Relaxed structures: Hf4Fe4Cu2Rh2AlIn3

Biaxial strain was applied to Hf4Fe4Cu2Rh2AlIn3 in the (001) plane. Positive strain is tensile. Indices refer to the conventional cell of the ordered crystal (Fmm2). On the tetragonal axes of the simpler crystal in which In and Al aren't told apart, (001) is of the type {001}. The atoms and the rest of the lattice relaxed, so that the only stress is the imposed one.

Hf4Fe4Cu2Rh2AlIn3 (Fmm2), spin-polarized, relaxed in PBEsol:
{"group": "Fmm2", "cell": {"a": 8.753, "b": 8.78, "c": 12.565}, "sites": [["Al", "4a", 0, 0, 0.3766], ["Cu", "8c", 0, 0.2373, 0.4959], ["Fe", "8c", 0, 0.2427, 0.2534], ["Fe", "8d", 0.2387, 0, 0.4973], ["Hf", "4a", 0, 0, 0.1244], ["Hf", "4a", 0, 0, 0.6303], ["Hf", "8b", 0.25, 0.25, 0.3736], ["In", "4a", 0, 0, 0.8811], ["In", "8b", 0.25, 0.25, 0.1205], ["Rh", "8d", 0.2426, 0, 0.2531]]}

Hf4Fe4Cu2Rh2AlIn3 (Fmm2), -1% biaxial strain in the (001) plane, spin-polarized, relaxed in PBEsol:
{"group": "Fmm2", "cell": {"a": 8.666, "b": 8.692, "c": 12.73}, "sites": [["Al", "4a", 0, 0, 0.1242], ["Cu", "8c", 0, 0.2367, 0.004], ["Fe", "8c", 0, 0.243, 0.2467], ["Fe", "8d", 0.2383, 0, 0.0029], ["Hf", "4a", 0, 0, 0.3758], ["Hf", "4a", 0, 0, 0.8689], ["Hf", "8b", 0.25, 0.25, 0.1264], ["In", "4a", 0, 0, 0.6186], ["In", "8b", 0.25, 0.25, 0.3794], ["Rh", "8d", 0.2428, 0, 0.2468]]}

Hf4Fe4Cu2Rh2AlIn3 (Fmm2), -1% biaxial strain in the (001) plane, spin-polarized, relaxed in r2SCAN (doubtful):
{"group": "Cm", "cell": {"a": 8.858, "b": 8.882, "c": 7.755, "beta": 124.79}, "sites": [["Al", "2a", 0.3762, 0, 0.2522], ["Cu", "4b", 0.4955, 0.2378, 0.4915], ["Fe", "2a", 0.2371, 0.5, 0.4955], ["Fe", "2a", 0.2586, 0, 0.4952], ["Fe", "4b", 0.2534, 0.2446, 0.0065], ["Hf", "2a", 0.1269, 0, 0.7537], ["Hf", "2a", 0.1311, 0.5, 0.7631], ["Hf", "4b", 0.1219, 0.2498, 0.2437], ["In", "2a", 0.3815, 0.5, 0.2629], ["In", "4b", 0.3703, 0.25, 0.7408], ["Rh", "2a", 0.0105, 0, 0.0062], ["Rh", "2a", 0.4959, 0, 0.0062]]}

Hf4Fe4Cu2Rh2AlIn3 (Fmm2), -0.5% biaxial strain in the (001) plane, spin-polarized, relaxed in PBEsol:
{"group": "Fmm2", "cell": {"a": 8.709, "b": 8.736, "c": 12.643}, "sites": [["Al", "4a", 0, 0, 0.1238], ["Cu", "8c", 0, 0.237, 0.004], ["Fe", "8c", 0, 0.2429, 0.2467], ["Fe", "8d", 0.2385, 0, 0.0028], ["Hf", "4a", 0, 0, 0.3757], ["Hf", "4a", 0, 0, 0.8693], ["Hf", "8b", 0.25, 0.25, 0.1264], ["In", "4a", 0, 0, 0.6188], ["In", "8b", 0.25, 0.25, 0.3795], ["Rh", "8d", 0.2427, 0, 0.2469]]}

Hf4Fe4Cu2Rh2AlIn3 (Fmm2), -0.5% biaxial strain in the (001) plane, spin-polarized, relaxed in r2SCAN (doubtful):
{"group": "Cm", "cell": {"a": 8.903, "b": 8.927, "c": 7.738, "beta": 125.08}, "sites": [["Al", "2a", 0.1237, 0, 0.7476], ["Cu", "4b", 0.0045, 0.2379, 0.5086], ["Fe", "2a", 0.2413, 0, 0.5046], ["Fe", "2a", 0.2628, 0.5, 0.5044], ["Fe", "4b", 0.2466, 0.2446, 0.9934], ["Hf", "2a", 0.3691, 0.5, 0.2374], ["Hf", "2a", 0.3729, 0, 0.2458], ["Hf", "4b", 0.3782, 0.2498, 0.7565], ["In", "2a", 0.1186, 0.5, 0.7374], ["In", "4b", 0.1297, 0.25, 0.2591], ["Rh", "2a", 0.0043, 0, 0.994], ["Rh", "2a", 0.4893, 0, 0.9936]]}

Hf4Fe4Cu2Rh2AlIn3 (Fmm2), +0.5% biaxial strain in the (001) plane, spin-polarized, relaxed in PBEsol:
{"group": "Fmm2", "cell": {"a": 8.797, "b": 8.824, "c": 12.493}, "sites": [["Al", "4a", 0, 0, 0.3768], ["Cu", "8c", 0, 0.2375, 0.4959], ["Fe", "8c", 0, 0.2426, 0.2535], ["Fe", "8d", 0.2388, 0, 0.4974], ["Hf", "4a", 0, 0, 0.1246], ["Hf", "4a", 0, 0, 0.63], ["Hf", "8b", 0.25, 0.25, 0.3736], ["In", "4a", 0, 0, 0.881], ["In", "8b", 0.25, 0.25, 0.1205], ["Rh", "8d", 0.2425, 0, 0.2531]]}

Hf4Fe4Cu2Rh2AlIn3 (Fmm2), +0.5% biaxial strain in the (001) plane, spin-polarized, relaxed in r2SCAN (doubtful):
{"group": "Cm", "cell": {"a": 8.992, "b": 9.016, "c": 7.712, "beta": 125.62}, "sites": [["Al", "2a", 0.3765, 0, 0.2528], ["Cu", "4b", 0.4954, 0.2381, 0.4913], ["Fe", "2a", 0.2374, 0.5, 0.4958], ["Fe", "2a", 0.2588, 0, 0.4957], ["Fe", "4b", 0.2534, 0.2445, 0.0067], ["Hf", "2a", 0.1277, 0, 0.7552], ["Hf", "2a", 0.1305, 0.5, 0.762], ["Hf", "4b", 0.1216, 0.2498, 0.2431], ["In", "2a", 0.3812, 0.5, 0.2622], ["In", "4b", 0.3704, 0.2501, 0.741], ["Rh", "2a", 0.011, 0, 0.0065], ["Rh", "2a", 0.4953, 0, 0.0057]]}

Hf4Fe4Cu2Rh2AlIn3 (Fmm2), +1% biaxial strain in the (001) plane, spin-polarized, relaxed in PBEsol:
{"group": "Cm", "cell": {"a": 8.841, "b": 8.868, "c": 7.616, "beta": 125.44}, "sites": [["Al", "2a", 0.3766, 0, 0.253], ["Cu", "4b", 0.4958, 0.2379, 0.4918], ["Fe", "2a", 0.2365, 0.5, 0.4952], ["Fe", "2a", 0.259, 0, 0.4951], ["Fe", "4b", 0.2534, 0.243, 0.007], ["Hf", "2a", 0.1252, 0, 0.7503], ["Hf", "2a", 0.1299, 0.5, 0.7599], ["Hf", "4b", 0.1233, 0.25, 0.2465], ["In", "2a", 0.3806, 0.5, 0.2612], ["In", "4b", 0.3707, 0.25, 0.7415], ["Rh", "2a", 0.0106, 0, 0.0059], ["Rh", "2a", 0.4954, 0, 0.0059]]}

Hf4Fe4Cu2Rh2AlIn3 (Fmm2), +1% biaxial strain in the (001) plane, spin-polarized, relaxed in r2SCAN (doubtful):
{"group": "Cm", "cell": {"a": 9.037, "b": 9.061, "c": 7.701, "beta": 125.88}, "sites": [["Al", "2a", 0.1234, 0, 0.747], ["Cu", "4b", 0.0047, 0.2382, 0.5088], ["Fe", "2a", 0.2411, 0, 0.5042], ["Fe", "2a", 0.2626, 0.5, 0.5041], ["Fe", "4b", 0.2465, 0.2444, 0.9932], ["Hf", "2a", 0.3696, 0.5, 0.2382], ["Hf", "2a", 0.3721, 0, 0.2444], ["Hf", "4b", 0.3785, 0.2497, 0.7571], ["In", "2a", 0.1189, 0.5, 0.7381], ["In", "4b", 0.1296, 0.2501, 0.259], ["Rh", "2a", 0.0049, 0, 0.9944], ["Rh", "2a", 0.4888, 0, 0.9935]]}

Hf4Fe4Cu2Rh2AlIn3 (Fmm2), +1% biaxial strain in the (001) plane, other dimensions held, spin-polarized, relaxed in PBEsol:
{"group": "Cm", "cell": {"a": 8.841, "b": 8.868, "c": 7.682, "beta": 125.13}, "sites": [["Al", "2a", 0.3766, 0, 0.2529], ["Cu", "4b", 0.4956, 0.2373, 0.4915], ["Fe", "2a", 0.2363, 0.5, 0.4951], ["Fe", "2a", 0.259, 0, 0.4949], ["Fe", "4b", 0.2535, 0.2429, 0.0069], ["Hf", "2a", 0.1256, 0, 0.7512], ["Hf", "2a", 0.1304, 0.5, 0.761], ["Hf", "4b", 0.123, 0.25, 0.2459], ["In", "2a", 0.3812, 0.5, 0.2622], ["In", "4b", 0.3704, 0.25, 0.7409], ["Rh", "2a", 0.0105, 0, 0.0061], ["Rh", "2a", 0.4955, 0, 0.0061]]}

Hf4Fe4Cu2Rh2AlIn3 (Fmm2), +1% biaxial strain in the (001) plane, other dimensions held, spin-polarized, relaxed in r2SCAN (doubtful):
{"group": "Cm", "cell": {"a": 9.037, "b": 9.061, "c": 7.75, "beta": 125.62}, "sites": [["Al", "2a", 0.1235, 0, 0.7472], ["Cu", "4b", 0.0048, 0.2377, 0.509], ["Fe", "2a", 0.2409, 0, 0.5043], ["Fe", "2a", 0.2628, 0.5, 0.5042], ["Fe", "4b", 0.2465, 0.2445, 0.9932], ["Hf", "2a", 0.3692, 0.5, 0.2373], ["Hf", "2a", 0.3718, 0, 0.2438], ["Hf", "4b", 0.3788, 0.2497, 0.7576], ["In", "2a", 0.1186, 0.5, 0.7374], ["In", "4b", 0.1297, 0.25, 0.2592], ["Rh", "2a", 0.0047, 0, 0.994], ["Rh", "2a", 0.4889, 0, 0.9936]]}
